Relaxed structures: Au8In

A uniaxial stress strained Au8In along [110]. Positive strain is tensile. Indices refer to the conventional cell of the ordered crystal (I4/mmm). On the cubic axes of the simpler crystal in which Au and In aren't told apart, [110] is of the type <100>. The atoms and the rest of the lattice relaxed, so that the only stress is the imposed one.

Au8In (I4/mmm), -0.75% uniaxial strain along [110], relaxed in r2SCAN (VASP):
{"group": "Fmmm", "cell": {"a": 4.209, "b": 12.307, "c": 12.46}, "sites": [["Au", "8h", 0, 0.1667, 0.5], ["Au", "8i", 0, 0, 0.3333], ["Au", "16m", 0, 0.1667, 0.1667], ["In", "4a", 0, 0, 0]]}

Au8In (I4/mmm), -0.75% uniaxial strain along [110], relaxed in PBEsol (VASP):
{"group": "Fmmm", "cell": {"a": 4.155, "b": 12.199, "c": 12.336}, "sites": [["Au", "8h", 0, 0.167, 0.5], ["Au", "8i", 0, 0, 0.3329], ["Au", "16m", 0, 0.1669, 0.1669], ["In", "4a", 0, 0, 0]]}

Au8In (I4/mmm), -1.5% uniaxial strain along [110], relaxed in r2SCAN (VASP):
{"group": "Fmmm", "cell": {"a": 4.221, "b": 12.214, "c": 12.514}, "sites": [["Au", "8h", 0, 0.1666, 0.5], ["Au", "8i", 0, 0, 0.3333], ["Au", "16m", 0, 0.1667, 0.1667], ["In", "4a", 0, 0, 0]]}

Au8In (I4/mmm), -1.5% uniaxial strain along [110], relaxed in PBEsol (VASP):
{"group": "Fmmm", "cell": {"a": 4.168, "b": 12.106, "c": 12.387}, "sites": [["Au", "8h", 0, 0.167, 0.5], ["Au", "8i", 0, 0, 0.3329], ["Au", "16m", 0, 0.1669, 0.1669], ["In", "4a", 0, 0, 0]]}

Au8In (I4/mmm), -2.25% uniaxial strain along [110], relaxed in r2SCAN (VASP):
{"group": "Fmmm", "cell": {"a": 4.232, "b": 12.121, "c": 12.575}, "sites": [["Au", "8h", 0, 0.1666, 0.5], ["Au", "8i", 0, 0, 0.3333], ["Au", "16m", 0, 0.1667, 0.1667], ["In", "4a", 0, 0, 0]]}

Au8In (I4/mmm), -2.25% uniaxial strain along [110], relaxed in PBEsol (VASP):
{"group": "Fmmm", "cell": {"a": 4.182, "b": 12.014, "c": 12.442}, "sites": [["Au", "8h", 0, 0.1669, 0.5], ["Au", "8i", 0, 0, 0.3329], ["Au", "16m", 0, 0.1669, 0.1669], ["In", "4a", 0, 0, 0]]}

Au8In (I4/mmm), -2.25% uniaxial strain along [110], other dimensions held, relaxed in r2SCAN (VASP):
{"group": "Fmmm", "cell": {"a": 4.198, "b": 12.121, "c": 12.4}, "sites": [["Au", "8h", 0, 0.1666, 0.5], ["Au", "8i", 0, 0, 0.3333], ["Au", "16m", 0, 0.1667, 0.1667], ["In", "4a", 0, 0, 0]]}

Au8In (I4/mmm), -2.25% uniaxial strain along [110], other dimensions held, relaxed in PBEsol (VASP):
{"group": "Fmmm", "cell": {"a": 4.141, "b": 12.014, "c": 12.291}, "sites": [["Au", "8h", 0, 0.1668, 0.5], ["Au", "8i", 0, 0, 0.333], ["Au", "16m", 0, 0.1669, 0.1668], ["In", "4a", 0, 0, 0]]}
